Relaxed structures: TaMo2S2Se4

In TaMo2S2Se4, every Mo atom was replaced by Ti, Zr, W or Re. Each began in the structure of TaMo2S2Se4, and the atoms and the lattice relaxed within its symmetry.

TaMo2S2Se4 (P3m1), unstable to distortion according to a learned potential, relaxed in rev-vdW-DF2 (VASP):
{"group": "P3m1", "cell": {"a": 3.309, "c": 19.561}, "sites": [["Mo", "1a", 0, 0, 0.3476], ["Mo", "1b", "1/3", "2/3", 0.6772], ["S", "1b", "1/3", "2/3", 0.0794], ["S", "1b", "1/3", "2/3", 0.9189], ["Se", "1a", 0, 0, 0.5919], ["Se", "1a", 0, 0, 0.7629], ["Se", "1b", "1/3", "2/3", 0.262], ["Se", "1b", "1/3", "2/3", 0.4331], ["Ta", "1a", 0, 0, 0.9993]]}

TaTi2S2Se4 (P3m1), unstable to distortion according to a learned potential, relaxed in rev-vdW-DF2 (VASP):
{"group": "P3m1", "cell": {"a": 3.411, "c": 19.204}, "sites": [["S", "1b", "1/3", "2/3", 0.0807], ["S", "1b", "1/3", "2/3", 0.9205], ["Se", "1a", 0, 0, 0.5926], ["Se", "1a", 0, 0, 0.7625], ["Se", "1b", "1/3", "2/3", 0.2609], ["Se", "1b", "1/3", "2/3", 0.4309], ["Ta", "1a", 0, 0, 0.0008], ["Ti", "1a", 0, 0, 0.3456], ["Ti", "1b", "1/3", "2/3", 0.6778]]}

TaZr2S2Se4 (P3m1), unstable to distortion according to a learned potential, relaxed in rev-vdW-DF2 (VASP):
{"group": "P3m1", "cell": {"a": 3.545, "c": 19.466}, "sites": [["S", "1b", "1/3", "2/3", 0.0775], ["S", "1b", "1/3", "2/3", 0.9234], ["Se", "1a", 0, 0, 0.5912], ["Se", "1a", 0, 0, 0.7689], ["Se", "1b", "1/3", "2/3", 0.2546], ["Se", "1b", "1/3", "2/3", 0.4325], ["Ta", "1a", 0, 0, 0.0007], ["Zr", "1a", 0, 0, 0.3432], ["Zr", "1b", "1/3", "2/3", 0.6803]]}

TaW2S2Se4 (P3m1), unstable to distortion according to a learned potential, relaxed in rev-vdW-DF2 (VASP):
{"group": "P3m1", "cell": {"a": 3.309, "c": 19.639}, "sites": [["S", "1b", "1/3", "2/3", 0.079], ["S", "1b", "1/3", "2/3", 0.9191], ["Se", "1a", 0, 0, 0.5923], ["Se", "1a", 0, 0, 0.7638], ["Se", "1b", "1/3", "2/3", 0.2613], ["Se", "1b", "1/3", "2/3", 0.4328], ["Ta", "1a", 0, 0, 0.9991], ["W", "1a", 0, 0, 0.3471], ["W", "1b", "1/3", "2/3", 0.6779]]}

TaRe2S2Se4 (P3m1), unstable to distortion according to a learned potential, relaxed in rev-vdW-DF2 (VASP):
{"group": "P3m1", "cell": {"a": 3.313, "c": 19.072}, "sites": [["Re", "1a", 0, 0, 0.3473], ["Re", "1b", "1/3", "2/3", 0.679], ["S", "1b", "1/3", "2/3", 0.0797], ["S", "1b", "1/3", "2/3", 0.9153], ["Se", "1a", 0, 0, 0.5909], ["Se", "1a", 0, 0, 0.765], ["Se", "1b", "1/3", "2/3", 0.2616], ["Se", "1b", "1/3", "2/3", 0.4359], ["Ta", "1a", 0, 0, 0.9977]]}

TaZr2S2Se4 (P3m1), held on the lattice of TaMo2S2Se4, relaxed in r2SCAN+D3(BJ) (VASP):
{"group": "P3m1", "cell": {"a": 3.31, "c": 19.564}, "sites": [["S", "1b", "1/3", "2/3", 0.0812], ["S", "1b", "1/3", "2/3", 0.9227], ["Se", "1a", 0, 0, 0.5886], ["Se", "1a", 0, 0, 0.7714], ["Se", "1b", "1/3", "2/3", 0.2507], ["Se", "1b", "1/3", "2/3", 0.4336], ["Ta", "1a", 0, 0, 0.0021], ["Zr", "1a", 0, 0, 0.3418], ["Zr", "1b", "1/3", "2/3", 0.6802]]}

TaZr2S2Se4 (P3m1), held on the lattice of TaMo2S2Se4, relaxed in rev-vdW-DF2 (VASP):
{"group": "P3m1", "cell": {"a": 3.309, "c": 19.561}, "sites": [["S", "1b", "1/3", "2/3", 0.0822], ["S", "1b", "1/3", "2/3", 0.9222], ["Se", "1a", 0, 0, 0.5864], ["Se", "1a", 0, 0, 0.7734], ["Se", "1b", "1/3", "2/3", 0.2486], ["Se", "1b", "1/3", "2/3", 0.4353], ["Ta", "1a", 0, 0, 0.0025], ["Zr", "1a", 0, 0, 0.3414], ["Zr", "1b", "1/3", "2/3", 0.6802]]}
